AgNiAl3 (P3m1)

This crystal was modelled from AgCuAl3 (P3m1; itself made from Cu2Al3 by substitution) by replacing Cu by Ni.

Method
We optimised the atoms and lattice with plane-wave PBEsol in Quantum ESPRESSO, keeping the symmetry. For comparison we relaxed it with the machine-learned potential PET-OMat-S.

Computing times, on virtual CPUs of a shared server
Method | k-points | One run
PBEsol (Quantum ESPRESSO) | 11×11×8 | 1.7 min on 6 CPUs
PET-OMat-S | n/a | under 1 s on 1 CPU
One run is the wall time to compute the 5-atom cell from scratch, at fixed geometry with those k-points, plus any analysis of its bands, orbitals and charges, which differs between methods.

The density of states is a broadened average over interpolated bands, and can be 20% or more from the value at the Fermi level itself. The properties listed below are for a state with no moment on Ni.

Properties
Method | Formation energy (eV/atom) | Volume per atom (Å³) | Bulk modulus (GPa) | Density of states at E_F (states/eV per atom)
PBEsol | −0.318 | 15.29 | n/a | 0.20
PET-OMat-S | −0.313 | 15.67 | 109 | n/a

It has no band gap in PBEsol, and the states at the Fermi level are mainly Al p and Ni d. The force field EAM disagrees on the volume per atom, giving 17.09 Å³.

Stability
At 0 K, PET-OMat-S finds no imaginary vibration in a supercell of 40 atoms.

Structure
{"space_group": "P3m1 (No. 156)", "abc_angstrom": [4.165, 4.165, 5.089], "angles": [90, 90, 120], "sites": [["Al", "1a", 0, 0, 0.0676], ["Al", "1b", 0.3333, 0.6667, 0.3379], ["Al", "1c", 0.6667, 0.3333, 0.6196], ["Ni", "1c", 0.6667, 0.3333, 0.1404], ["Ag", "1b", 0.3333, 0.6667, 0.8346]]}